Relaxed structures: VN

Hydrostatic pressure was applied to VN. The atoms and the lattice relaxed at each pressure.

VN (P4/nmm), at 2 GPa, relaxed in PBE (VASP):
{"group": "P4/nmm", "origin": 2, "cell": {"a": 2.872, "c": 4.217}, "sites": [["N", "2c", 0.25, 0.25, 0.7336], ["V", "2c", 0.25, 0.25, 0.2199]]}

VN (P4/nmm), at 4 GPa, relaxed in PBE (VASP):
{"group": "P4/nmm", "origin": 2, "cell": {"a": 2.868, "c": 4.203}, "sites": [["N", "2c", 0.25, 0.25, 0.7334], ["V", "2c", 0.25, 0.25, 0.2204]]}

VN (P4/nmm), at 8 GPa, relaxed in PBE (VASP):
{"group": "P4/nmm", "origin": 2, "cell": {"a": 2.858, "c": 4.178}, "sites": [["N", "2c", 0.25, 0.25, 0.7329], ["V", "2c", 0.25, 0.25, 0.2213]]}
